Relaxed structures: GeSi4

One point defect at a time was put into GeSi4: Si vacancy (site 5 of 8); Ge vacancy (site 1 of 2); Ge vacancy (site 2 of 2). The perfect cell has 30 atoms. Its lattice was held, and the atoms relaxed.

GeSi4 (R3m), relaxed in PBEsol (GPAW):
{"group": "R3m", "cell": {"a": 3.881, "c": 47.473}, "sites": [["Ge", "3a", 0, 0, 0.7502], ["Ge", "3a", 0, 0, 0.9498], ["Si", "3a", 0, 0, 0.1009], ["Si", "3a", 0, 0, 0.1504], ["Si", "3a", 0, 0, 0.3005], ["Si", "3a", 0, 0, 0.35], ["Si", "3a", 0, 0, 0.5], ["Si", "3a", 0, 0, 0.5496], ["Si", "3a", 0, 0, 0.6995], ["Si", "3a", 0, 0, 0.8991]]}

A neutral Si vacancy (site 5 of 8) in GeSi4 (R3m), 30-atom cell, relaxed in PBEsol (GPAW):
29
Lattice="-5.8212 0 -3.3609 -5.8212 0 3.3609 0 15.8244 -2.2406" pbc="T T T"
Ge -5.862 2.49 -3.383
Si -5.905 4.952 -3.412
Si -5.811 14.208 -3.354
Ge -5.806 11.754 -3.349
Si -7.762 8.475 -2.422
Si -3.9 1.608 -2.254
Si -7.762 10.863 -2.28
Si -7.762 1.591 -2.22
Si -3.836 10.86 -2.214
Si -3.712 8.47 -2.146
Si -9.703 5.576 -1.125
Si -5.82 5.576 -1.125
Si -1.94 6.172 -1.128
Si -9.705 7.913 -1.119
Si -5.818 7.913 -1.119
Si -9.712 15.043 -1.125
Si -5.811 15.043 -1.125
Si -1.94 15.015 -1.108
Si -3.797 4.952 -0.051
Ge -7.762 2.49 0.039
Ge -3.84 2.49 -0.022
Ge -7.762 11.774 -0.011
Ge -3.896 11.754 0.012
Si -7.762 14.238 -0.01
Si -3.891 14.208 0.007
Si -7.762 4.952 0.087
Si -5.802 1.608 1.107
Si -5.866 10.86 1.146
Si -5.99 8.47 1.215

A neutral Ge vacancy (site 1 of 2) in GeSi4 (R3m), 30-atom cell, relaxed in PBEsol (GPAW):
29
Lattice="-5.8212 0 -3.3609 -5.8212 0 3.3609 0 15.8244 -2.2406" pbc="T T T"
Si -5.716 14.356 -3.401
Ge -5.669 2.348 -3.316
Ge -5.828 11.911 -3.343
Si -5.986 4.742 -3.222
Si -7.847 8.643 -2.198
Si -3.953 8.667 -2.191
Si -7.773 11.025 -2.243
Si -3.871 11.064 -2.241
Si -3.651 1.611 -1.939
Si -9.58 15.094 -1.154
Si -1.85 15.085 -1.202
Si -5.631 15.306 -1.223
Si -9.802 7.877 -1.08
Si -2.196 5.313 -0.973
Si -9.903 5.501 -1.04
Si -5.985 5.513 -0.983
Si -2.078 7.76 -1.041
Si -5.898 7.892 -1.048
Ge -7.712 2.349 -0.151
Si -3.793 14.343 -0.061
Si -7.597 14.361 -0.093
Ge -7.727 11.912 -0.021
Ge -3.902 11.889 0.013
Si -7.957 4.742 0.074
Si -4.203 4.434 0.186
Si -2.092 1.602 0.776
Si -5.411 2.003 0.893
Si -5.847 11.02 1.15
Si -5.942 8.637 1.199

A neutral Ge vacancy (site 2 of 2) in GeSi4 (R3m), 30-atom cell, relaxed in PBEsol (GPAW):
29
Lattice="-5.8212 0 -3.3609 -5.8212 0 3.3609 0 15.8244 -2.2406" pbc="T T T"
Si -4.072 14.969 -4.411
Ge -5.936 2.333 -3.29
Si -5.828 4.778 -3.349
Ge -5.664 11.815 -3.33
Si -5.977 14.21 -3.233
Si -7.905 11.069 -2.592
Si -7.664 8.728 -2.332
Si -3.752 8.737 -2.284
Si -7.89 1.392 -2.172
Si -3.97 1.512 -2.213
Si -3.645 11.077 -1.951
Si -1.89 5.603 -1.155
Si -9.607 7.982 -1.191
Si -5.709 7.995 -1.17
Si -1.769 7.998 -1.223
Si -9.705 5.582 -1.124
Si -5.812 5.602 -1.119
Si -2.187 14.78 -0.983
Si -5.975 14.981 -0.993
Ge -7.703 11.815 -0.157
Ge -7.837 2.34 0.03
Ge -3.941 2.363 0.039
Si -7.756 4.782 -0.017
Si -3.855 4.821 -0.015
Si -7.947 14.209 0.064
Si -4.192 13.899 0.176
Si -5.395 11.47 0.876
Si -5.624 8.948 1.008
Si -5.886 1.527 1.181
